Co2InAg3Cu4 (Amm2)

Co2InAg3Cu4 was derived from CoAg2Cu2 (I4/mmm; itself made from Cu by substitution) by replacing 25% of the Ag by In in an ordered pattern.

Method
The geometry is from PBEsol (our DFT code, 420 eV cutoff) under symmetry constraints. Single-point runs followed with the hybrid HSE06 (our DFT code). Values from the machine-learned potential MACE-MPA-0 follow a separate relaxation.

Computing times, on virtual CPUs of a shared AMD EPYC server
Method | k-points | One run
PBEsol (our DFT code) | 9×9×9 | 3.1 min on 2 CPUs
TM (VASP) | 9×9×9 | not given
r2SCAN (VASP) | 9×9×9 | not given
HSE06 (our DFT code) | 9×9×9 | 4.3 min on 16 CPUs
MACE-MPA-0 | n/a | under 1 s on 1 CPU
One run is the wall time to compute the 10-atom cell from scratch, at fixed geometry with those k-points, plus any analysis of its bands, orbitals and charges, which differs between methods.

HSE06 tends to make a metal's bands too wide and its moments too large, so a GGA is often nearer to measurement. The density of states is a broadened average over interpolated bands, and can be 20% or more from the value at the Fermi level itself. Bulk Co2InAg3Cu4 was computed with parallel spins. At its relaxed geometry under PBEsol, the lower of two antiparallel starts ends about 20 meV per magnetic atom higher, and no other order was tried.

Structure
The crystal is orthorhombic, Amm2 (No. 38), with a = 4.004 Å, b = 4.003 Å, c = 17.078 Å. Its sites are Co 2a (0, 0, 0.4988), 2b (1/2, 0, 0.9986); Cu 2b (1/2, 0, 0.5808), 2a (0, 0, 0.0809), 2a (0, 0, 0.9181), 2b (1/2, 0, 0.4176); In 2a (0, 0, 0.6887); Ag 2b (1/2, 0, 0.1877), 2b (1/2, 0, 0.8144), 2a (0, 0, 0.3144).

Stability
At 0 K, MACE-MPA-0 finds it unstable, with imaginary vibration at the zone centre (down to 57i cm⁻¹). In PBEsol it is unstable against its elements.

Properties
Property | Method and value
Formation energy (eV/atom) | PBEsol gives 0.149, MACE-MPA-0 gives 0.151
Spin moment per atom (μB) | PBEsol gives 0.31, HSE06 gives 0.36
Volume per atom (Å³) | PBEsol gives 13.69, MACE-MPA-0 gives 14.55
Density of states within 0.4 eV of E_F (states/eV per atom) | PBEsol gives 0.69, HSE06 gives 0.27

It has no band gap in PBEsol, and the states at the Fermi level are mainly Co d. It has none in HSE06 either.